Relaxed structures: Cs2PbCl6

Films of Cs2PbCl6 were cut with (110) or (111) faces. Each has the bulk's composition, and bare surfaces. The in-plane lattice was held at the bulk's, and all atoms relaxed.

The (111) surface of Cs2PbCl6 (Fm-3m), 12.5 Å film, relaxed in PBE (Quantum ESPRESSO):
18
Lattice="7.6645 0 0 -3.8323 6.6377 0 0 0 22.3902" pbc="T T F"
Cl -1.847 3.359 6.592
Cl 1.847 3.359 6.592
Cl 0 6.558 6.592
Cs 0 0 6.756
Pb 0 4.425 8.012
Cl 0 2.338 9.544
Cl -1.808 5.469 9.544
Cl 1.808 5.469 9.544
Cs 3.832 2.213 9.654
Cs 0 4.425 12.736
Cl 2.024 1.169 12.846
Cl 5.64 1.169 12.846
Cl 3.832 4.3 12.846
Pb 3.832 2.213 14.378
Cs 0 0 15.634
Cl 3.832 0.08 15.799
Cl 1.985 3.279 15.799
Cl 5.679 3.279 15.799
